Tetragonal NbZr2O6 from first principles

NbZr2O6 was built from HfZr2O6 (I4/mmm; itself made from ZrO2 by substitution) by replacing Hf by Nb.

Structure relaxed by PBEsol in the program VASP. Relaxed separately: the machine-learned potential SevenNet-0.

Computing times, on virtual CPUs of a shared server
Method | k-points | One run
PBEsol (VASP) | 8×8×8 | 2.7 min on 1 CPU
r2SCAN+rVV10 (VASP) | 8×8×8 | 5.3 min on 2 CPUs
SevenNet-0 | n/a | under 1 s on 1 CPU
One run is the wall time to compute the 9-atom cell from scratch, at fixed geometry with those k-points, plus any analysis of its bands, orbitals and charges, which differs between methods.

A machine-learned potential finds that this structure, once disturbed, distorts and gains at least 19 meV per atom. The density of states is a broadened average over interpolated bands, and can be 20% or more from the value at the Fermi level itself.

The crystal is tetragonal (I4/mmm). Its primitive cell in fractional coordinates:
a, b, c = 3.564, 3.564, 7.912 Å; α, β, γ = 103.02°, 76.98°, 90°
O 0.5806 0.9194 0.8388
O 0.4194 0.0806 0.1612
O 0.9194 0.5806 0.1612
O 0.75 0.75 0.5
O 0.25 0.25 0.5
O 0.0806 0.4194 0.8388
Zr 0.6656 0.3344 0.6689
Zr 0.3344 0.6656 0.3311
Nb 0 0 0

At 0 K, SevenNet-0 finds it unstable, with imaginary vibration in a supercell of 36 atoms (down to 166i cm⁻¹).

Method | Formation energy (eV/atom) | Volume per atom (Å³) | Bulk modulus (GPa) | Density of states at E_F (states/eV per atom)
PBEsol | −3.156 | 10.59 | n/a | 0.51
SevenNet-0 | −2.960 | 11.10 | 211 | n/a

It has no band gap in PBEsol, and the states at the Fermi level are mainly Nb d.